Cubic RbKZnS from first principles

This crystal was derived from RbKHgTe (F-43m) by replacing Hg by Zn, then replacing Te by S.

Structure relaxed by PBEsol in the program ABINIT. Relaxed separately: the hybrid HSE06 (VASP), AM05+U (VASP; U = 5 eV on Zn d) and the machine-learned potential SevenNet-0.

Computing times, on virtual CPUs of a shared AMD EPYC server
Method | k-points | One run
PBEsol (ABINIT) | 6×6×6 | 89 s on 1 CPU
AM05+U (VASP) | 6×6×6 | not given
r2SCAN (GPAW) | 6×6×6 | not given
MS-B86bl (VASP) | 6×6×6 | not given
DD-r2SCANH (VASP) | 3×3×3 | not given
HSE06 (VASP) | 3×3×3 | not given
RPA@r2SCAN (VASP) | n/a | not given
SevenNet-0 | n/a | under 1 s on 1 CPU
One run is the wall time to compute the 4-atom cell from scratch, at fixed geometry with those k-points, plus any analysis of its bands, orbitals and charges, which differs between methods. One run of DD-r2SCANH (VASP) leaves out the run for its permittivity. Semilocal runs correct the energies, forces and stresses of HSE06 (VASP) for a coarse k-mesh, and a single run's time leaves them out. The RPA's time for a cell covers about twenty starts of its program, on the primitive cell and several k-meshes, which count as one run.

The formation energy's elemental references include the S8 molecule. The HSE06 k-mesh is coarse, which can put its gap about 0.05 eV off.

The crystal is cubic (F-43m). Its primitive cell in JSON:
{"lattice_angstrom": [[3.8814, -2.7446, -2.7446], [0.0, 0.0, -5.4891], [3.8814, 2.7446, -2.7446]], "species": ["K", "Rb", "S", "Zn"], "fractional": [[0.5, 0.5, 0.5], [0.0, 0.0, 0.0], [0.25, 0.25, 0.25], [0.75, 0.75, 0.75]]}

At 0 K, PBEsol finds no imaginary vibration at the zone centre, though SevenNet-0 finds it unstable, with imaginary vibration at the zone centre (down to 55i cm⁻¹). The RPA's numerical error is about 5 meV per atom in a crystal with a clear gap and 15 in one without, or at times three times that, so it doesn't resolve smaller differences. In RPA@r2SCAN (VASP), at the PBEsol geometry and so with some strain energy, this crystal's formation energy from the elements is −0.695 eV/atom.

Property | PBEsol | HSE06 | AM05+U | SevenNet-0
Band gap (eV) | 1.88 | 2.61 | 1.93 | n/a
Formation energy (eV/atom) | −0.442 | −0.492 | n/a | −0.429
Volume per atom (Å³) | 29.24 | 31.19 | 30.33 | 31.41
Bulk modulus (GPa) | 19 | 18 | 17 | n/a
Harmonic-mean hole mass (m_e) | n/a | 0.68 | 0.71 | n/a
Shear modulus (GPa) | 10 | 8 | 8 | n/a
Debye temperature from elasticity (K) | 189 | 176 | 176 | n/a
Highest TO phonon at Γ (cm⁻¹) | 129 | 115 | 116 | 107

In PBEsol the gap is indirect; the valence edge is mainly S p and Zn s; the conduction edge is mainly Zn p.